Relaxed structures: InTeS

Films of InTeS were cut with (001), (010), (100) or (110) faces. Each has the bulk's composition, and bare surfaces. Indices refer to the conventional cell of the ordered crystal (Cmcm). The in-plane lattice was held at the bulk's, and all atoms relaxed.

InTeS (Cmcm), relaxed in LDA (CP2K):
{"group": "Cmcm", "cell": {"a": 3.94, "b": 13.832, "c": 5.576}, "sites": [["In", "4c", 0, 0.1816, 0.75], ["S", "4c", 0, 0.1972, 0.25], ["Te", "4c", 0, 0.4782, 0.25]]}

The (001) surface of InTeS (Cmcm), 14.2 Å film, relaxed in PBEsol (our DFT code):
15
Lattice="7.2523 -0.0055 0 -1.084 3.8197 0 0 0 24.3314" pbc="T T F"
Te -0.255 1.991 6.414
S 3.404 3.03 6.746
In 2.35 0.667 6.958
Te 6.533 1.854 9.245
In 3.798 3.142 9.333
S 2.701 0.766 9.518
In 2.371 0.673 12.166
Te -0.306 1.977 12.166
S 3.475 3.05 12.166
S 2.701 0.766 14.813
In 3.798 3.142 14.998
Te 6.533 1.854 15.086
In 2.35 0.667 17.373
S 3.404 3.03 17.585
Te -0.255 1.991 17.918

The (001) surface of InTeS (Cmcm), 14.2 Å film, relaxed in LDA (CP2K):
15
Lattice="7.1933 -0.0073 0 -1.0761 3.7919 0 0 0 24.3314" pbc="T T F"
Te -0.254 1.977 6.406
S 3.39 3.011 6.768
In 2.336 0.663 6.964
Te 6.47 1.836 9.251
In 3.762 3.116 9.343
S 2.666 0.757 9.522
In 2.356 0.669 12.166
Te -0.301 1.963 12.166
S 3.455 3.029 12.166
S 2.666 0.757 14.81
In 3.762 3.116 14.988
Te 6.47 1.836 15.081
In 2.336 0.663 17.367
S 3.39 3.011 17.563
Te -0.254 1.977 17.925

The (010) surface of InTeS (Cmcm), 13.8 Å film, relaxed in PBEsol (our DFT code):
12
Lattice="5.5746 0 0 0 3.9705 0 0 0 26.3489" pbc="T T F"
Te 1.394 1.985 6.512
In 1.394 0 8.597
S 4.181 0 8.918
S 1.394 1.985 10.379
In 4.181 1.985 10.504
Te 4.181 0 12.799
Te 1.394 0 13.55
In 1.394 1.985 15.845
S 4.181 1.985 15.97
S 1.394 0 17.431
In 4.181 0 17.752
Te 4.181 1.985 19.837

The (010) surface of InTeS (Cmcm), 13.8 Å film, relaxed in LDA (CP2K):
12
Lattice="5.573 0 0 0 3.9416 0 0 0 26.3489" pbc="T T F"
Te 1.393 1.971 6.611
In 1.393 0 8.68
S 4.18 0 8.955
S 1.393 1.971 10.445
In 4.18 1.971 10.543
Te 4.18 0 12.804
Te 1.393 0 13.545
In 1.393 1.971 15.806
S 4.18 1.971 15.904
S 1.393 0 17.394
In 4.18 0 17.669
Te 4.18 1.971 19.738

The (100) surface of InTeS (Cmcm), 7.8 Å film, relaxed in PBEsol (our DFT code):
24
Lattice="13.9506 0 0 0 5.5746 0 0 0 18.8793" pbc="T T F"
S 9.661 1.394 6.357
S 4.289 4.181 6.357
Te 13.584 1.394 6.471
Te 0.366 4.181 6.471
In 4.536 1.394 6.686
In 9.415 4.181 6.686
In 11.256 1.394 8.289
In 2.694 4.181 8.289
S 2.726 1.394 8.521
S 11.224 4.181 8.521
Te 6.681 1.394 8.639
Te 7.27 4.181 8.639
Te 13.656 1.394 10.241
Te 0.295 4.181 10.241
S 9.701 1.394 10.359
S 4.249 4.181 10.359
In 4.281 1.394 10.591
In 9.67 4.181 10.591
In 11.511 1.394 12.193
In 2.439 4.181 12.193
Te 6.609 1.394 12.409
Te 7.342 4.181 12.409
S 2.686 1.394 12.522
S 11.264 4.181 12.522

The (100) surface of InTeS (Cmcm), 7.8 Å film, relaxed in LDA (CP2K):
24
Lattice="13.8361 0 0 0 5.573 0 0 0 18.8793" pbc="T T F"
S 9.589 1.393 6.426
Te 13.451 1.393 6.446
Te 0.385 4.18 6.446
S 4.247 4.18 6.426
In 4.487 1.393 6.716
In 9.349 4.18 6.716
In 11.196 1.393 8.334
In 2.64 4.18 8.334
S 2.684 1.393 8.52
S 11.152 4.18 8.52
Te 6.641 1.393 8.631
Te 7.195 4.18 8.631
Te 13.559 1.393 10.248
Te 0.277 4.18 10.248
S 9.602 1.393 10.359
S 4.234 4.18 10.359
In 4.278 1.393 10.545
In 9.558 4.18 10.545
In 11.405 1.393 12.163
In 2.431 4.18 12.163
Te 6.533 1.393 12.433
Te 7.303 4.18 12.433
S 2.671 1.393 12.453
S 11.165 4.18 12.453

The (110) surface of InTeS (Cmcm), 11.3 Å film, relaxed in PBEsol (our DFT code):
18
Lattice="5.5746 0 0 0 7.2523 0 0 0 22.9593" pbc="T T F"
S 4.181 1.805 6.216
In 1.394 1.57 6.524
Te 4.181 5.732 7.411
Te 1.394 6.296 7.981
In 4.181 3.049 8.364
S 1.394 2.999 8.766
S 4.181 1.417 10.324
In 1.394 1.168 10.464
Te 4.181 5.359 11.164
Te 1.394 5.903 11.795
In 4.181 2.841 12.496
S 1.394 2.592 12.635
S 4.181 1.01 14.193
In 1.394 0.96 14.596
Te 4.181 4.966 14.978
Te 1.394 5.529 15.549
In 4.181 2.439 16.435
S 1.394 2.204 16.743

The (110) surface of InTeS (Cmcm), 11.3 Å film, relaxed in LDA (CP2K):
18
Lattice="5.573 0 0 0 7.1933 0 0 0 22.9593" pbc="T T F"
S 4.18 1.828 6.291
In 1.393 1.623 6.584
Te 4.18 5.727 7.371
Te 1.393 6.292 7.986
In 4.18 3.091 8.42
S 1.393 3.031 8.803
S 4.18 1.41 10.325
In 1.393 1.175 10.465
Te 4.18 5.299 11.154
Te 1.393 5.87 11.805
In 4.18 2.801 12.495
S 1.393 2.567 12.634
S 4.18 0.945 14.156
In 1.393 0.886 14.539
Te 4.18 4.878 14.973
Te 1.393 5.443 15.588
In 4.18 2.354 16.375
S 1.393 2.148 16.668
